Relaxed structures: Hf5Zn3

Biaxial strain was applied to Hf5Zn3 in the (001) plane. Positive strain is tensile. The atoms and the rest of the lattice relaxed, so that the only stress is the imposed one.

Hf5Zn3 (P4/mmm), relaxed in PBEsol (VASP):
{"group": "P4/mmm", "cell": {"a": 3.194, "c": 14.553}, "sites": [["Hf", "1a", 0, 0, 0], ["Hf", "2g", 0, 0, 0.2385], ["Hf", "2h", 0.5, 0.5, 0.3785], ["Zn", "1b", 0, 0, 0.5], ["Zn", "2h", 0.5, 0.5, 0.1173]]}

Hf5Zn3 (P4/mmm), -1% biaxial strain in the (001) plane, relaxed in r2SCAN (VASP):
{"group": "P4/mmm", "cell": {"a": 3.196, "c": 14.76}, "sites": [["Hf", "1a", 0, 0, 0], ["Hf", "2g", 0, 0, 0.2389], ["Hf", "2h", 0.5, 0.5, 0.3784], ["Zn", "1b", 0, 0, 0.5], ["Zn", "2h", 0.5, 0.5, 0.1173]]}

Hf5Zn3 (P4/mmm), -1% biaxial strain in the (001) plane, relaxed in PBEsol (VASP):
{"group": "P4/mmm", "cell": {"a": 3.162, "c": 14.794}, "sites": [["Hf", "1a", 0, 0, 0], ["Hf", "2g", 0, 0, 0.239], ["Hf", "2h", 0.5, 0.5, 0.3782], ["Zn", "1b", 0, 0, 0.5], ["Zn", "2h", 0.5, 0.5, 0.1176]]}

Hf5Zn3 (P4/mmm), -2% biaxial strain in the (001) plane, relaxed in r2SCAN (VASP):
{"group": "P4/mmm", "cell": {"a": 3.164, "c": 14.988}, "sites": [["Hf", "1a", 0, 0, 0], ["Hf", "2g", 0, 0, 0.2392], ["Hf", "2h", 0.5, 0.5, 0.3782], ["Zn", "1b", 0, 0, 0.5], ["Zn", "2h", 0.5, 0.5, 0.1174]]}

Hf5Zn3 (P4/mmm), -2% biaxial strain in the (001) plane, relaxed in PBEsol (VASP):
{"group": "P4/mmm", "cell": {"a": 3.13, "c": 15.039}, "sites": [["Hf", "1a", 0, 0, 0], ["Hf", "2g", 0, 0, 0.2393], ["Hf", "2h", 0.5, 0.5, 0.3779], ["Zn", "1b", 0, 0, 0.5], ["Zn", "2h", 0.5, 0.5, 0.1178]]}

Hf5Zn3 (P4/mmm), -3% biaxial strain in the (001) plane, relaxed in r2SCAN (VASP):
{"group": "P4/mmm", "cell": {"a": 3.132, "c": 15.222}, "sites": [["Hf", "1a", 0, 0, 0], ["Hf", "2g", 0, 0, 0.2394], ["Hf", "2h", 0.5, 0.5, 0.3779], ["Zn", "1b", 0, 0, 0.5], ["Zn", "2h", 0.5, 0.5, 0.1175]]}

Hf5Zn3 (P4/mmm), -3% biaxial strain in the (001) plane, relaxed in PBEsol (VASP):
{"group": "P4/mmm", "cell": {"a": 3.098, "c": 15.268}, "sites": [["Hf", "1a", 0, 0, 0], ["Hf", "2g", 0, 0, 0.2396], ["Hf", "2h", 0.5, 0.5, 0.3779], ["Zn", "1b", 0, 0, 0.5], ["Zn", "2h", 0.5, 0.5, 0.1178]]}

Hf5Zn3 (P4/mmm), -3% biaxial strain in the (001) plane, other dimensions held, relaxed in r2SCAN (VASP):
{"group": "P4/mmm", "cell": {"a": 3.132, "c": 14.545}, "sites": [["Hf", "1a", 0, 0, 0], ["Hf", "2g", 0, 0, 0.2384], ["Hf", "2h", 0.5, 0.5, 0.3789], ["Zn", "1b", 0, 0, 0.5], ["Zn", "2h", 0.5, 0.5, 0.1176]]}

Hf5Zn3 (P4/mmm), -3% biaxial strain in the (001) plane, other dimensions held, relaxed in PBEsol (VASP):
{"group": "P4/mmm", "cell": {"a": 3.098, "c": 14.553}, "sites": [["Hf", "1a", 0, 0, 0], ["Hf", "2g", 0, 0, 0.2385], ["Hf", "2h", 0.5, 0.5, 0.3786], ["Zn", "1b", 0, 0, 0.5], ["Zn", "2h", 0.5, 0.5, 0.1177]]}
